FeIr4Zn2Sn (P4/mmm)

The starting structure is a calculated one from the Open Quantum Materials Database.

Structure relaxed by PBEsol in the program VASP. Also run on that structure: the hybrid HSE06 (our DFT code).

Computing times, on virtual CPUs of a shared AMD EPYC server
Method | k-points | One run
PBEsol (VASP) | 9×9×6 | not given
v2-sregTM (VASP) | 9×9×6 | not given
r2SCAN (our DFT code) | 9×9×6 | 92 s on 4 CPUs
HSE06 (our DFT code) | 7×7×5 | 52 s on 8 CPUs
PBEsol+DMFT (w2dynamics) | 10×10×8 | not given
One run is the wall time to compute the 8-atom cell from scratch, at fixed geometry with those k-points, plus any analysis of its bands, orbitals and charges, which differs between methods. DMFT's k-points and times are for primitive cells, which can have fewer atoms, and one run covers its bands and all the iterations of its loop.

The anisotropy is the energy with the spins across an axis, as a mean over such directions, less that with them along it. Here that axis is the crystal's main axis of symmetry. It is the spin-orbit part alone, with no dipolar or shape energy, for a perfectly ordered crystal at 0 K, from the magnetic force theorem on a finer k-mesh than the one listed (in the first method, 15×15×11). In tests on 17 metals, PBEsol gave the measured sign for 16, but came within a factor of two for only 10. HSE06 tends to make a metal's bands too wide and its moments too large, so a GGA is often nearer to measurement. Bulk FeIr4Zn2Sn was computed with parallel spins. At its relaxed geometry under PBEsol, the lower of two antiparallel starts ends about 45 meV per magnetic atom higher, and no other order was tried.

Property | Method and value
Formation energy (eV/atom) | PBEsol gives −0.113
Spin moment per atom (μB) | PBEsol gives 0.54, HSE06 gives 0.57
Volume per atom (Å³) | PBEsol gives 14.19
Magnetocrystalline anisotropy (positive for an easy axis), in meV/atom | PBEsol gives −0.770

It has no band gap in PBEsol, and the states at the Fermi level are mainly Ir d and Fe d. It has none in HSE06 either. r2SCAN in our DFT code disagrees on the magnetocrystalline anisotropy (positive for an easy axis), giving −0.425 meV/atom. Dynamical mean-field theory (PBEsol+DMFT in w2dynamics; U = 6.6 eV and J = 0.82 eV on Fe d) describes the paramagnet at 600 K. Such results depend on U and J. The paramagnet is a bad metal, in which d electrons of Fe scatter too strongly to form quasiparticles, so it has no mass enhancement. It has unscreened d moments of up to 2.9 μB.

At 0 K, PBEsol in our DFT code finds no imaginary vibration at the zone centre.

data_FeIr4Zn2Sn
_symmetry_space_group_name_H-M 'P4/mmm'
_symmetry_Int_Tables_number 123
_cell_length_a 4.311
_cell_length_b 4.311
_cell_length_c 6.107
_cell_angle_alpha 90
_cell_angle_beta 90
_cell_angle_gamma 90
loop_
_atom_site_label
_atom_site_fract_x
_atom_site_fract_y
_atom_site_fract_z
Fe1 0 0 0
Zn1 0 0 0.5
Zn2 0.5 0.5 0
Sn1 0.5 0.5 0.5
Ir1 0 0.5 0.2399